Relaxed structures: TaCo3

In TaCo3, a fraction x of the Co atoms was replaced by Ga. Every composition used one cell of 8 atoms with 6 of these sites, and the atoms and the lattice relaxed.

TaGaCo2 (I4/mmm), spin-polarized, relaxed in r2SCAN:
{"group": "I4/mmm", "cell": {"a": 4.18, "c": 5.911}, "sites": [["Co", "4d", 0, 0.5, 0.25], ["Ga", "2b", 0, 0, 0.5], ["Ta", "2a", 0, 0, 0]]}

TaGaCo2 (I4/mmm), spin-polarized, relaxed in PBEsol:
{"group": "I4/mmm", "cell": {"a": 4.157, "c": 5.877}, "sites": [["Co", "4d", 0, 0.5, 0.25], ["Ga", "2b", 0, 0, 0.5], ["Ta", "2a", 0, 0, 0]]}

TaGa2Co (F222), relaxed in r2SCAN:
{"group": "F222", "cell": {"a": 5.333, "b": 5.333, "c": 8.006}, "sites": [["Co", "4c", 0.25, 0.25, 0.25], ["Ga", "4b", 0, 0, 0.5], ["Ga", "4d", 0.25, 0.25, 0.75], ["Ta", "4a", 0, 0, 0]]}

TaGa2Co (F222), relaxed in PBEsol (doubtful: it relaxed to a cell whose proportions differ from the given one's by over 8%):
{"group": "F222", "cell": {"a": 5.316, "b": 5.317, "c": 7.965}, "sites": [["Co", "4c", 0.25, 0.25, 0.25], ["Ga", "4b", 0, 0, 0.5], ["Ga", "4d", 0.25, 0.25, 0.75], ["Ta", "4a", 0, 0, 0]]}

TaGa2Co (F222), relaxed in HSE06:
{"group": "F222", "cell": {"a": 5.361, "b": 5.363, "c": 7.928}, "sites": [["Co", "4d", 0.25, 0.25, 0.75], ["Ga", "4b", 0, 0, 0.5], ["Ga", "4c", 0.25, 0.25, 0.25], ["Ta", "4a", 0, 0, 0]]}

Ta2Ga5Co (C222), spin-polarized, relaxed in PBEsol (doubtful: it relaxed to a cell whose proportions differ from the given one's by over 8%):
{"group": "C222", "cell": {"a": 5.284, "b": 8.447, "c": 5.31}, "sites": [["Co", "2b", 0, 0.5, 0], ["Ga", "2a", 0, 0, 0], ["Ga", "2c", 0, 0.5, 0.5], ["Ga", "2d", 0, 0, 0.5], ["Ga", "4k", 0.25, 0.25, 0.2405], ["Ta", "4k", 0.25, 0.25, 0.7488]]}

TaGa3 (Fmmm), relaxed in r2SCAN:
{"group": "Fmmm", "cell": {"a": 5.358, "b": 5.359, "c": 8.671}, "sites": [["Ga", "4b", 0, 0, 0.5], ["Ga", "8f", 0.25, 0.25, 0.25], ["Ta", "4a", 0, 0, 0]]}

TaGa3 (started in Fmmm), relaxed in PBEsol (doubtful: it relaxed to a cell whose proportions differ from the given one's by over 8%):
{"group": "I4/mmm", "cell": {"a": 3.776, "c": 8.637}, "sites": [["Ga", "2b", 0, 0, 0.5], ["Ga", "4d", 0, 0.5, 0.25], ["Ta", "2a", 0, 0, 0]]}

TaGa3 (started in Fmmm), relaxed in HSE06:
{"group": "I4/mmm", "cell": {"a": 3.801, "c": 8.676}, "sites": [["Ga", "2b", 0, 0, 0.5], ["Ga", "4d", 0, 0.5, 0.25], ["Ta", "2a", 0, 0, 0]]}
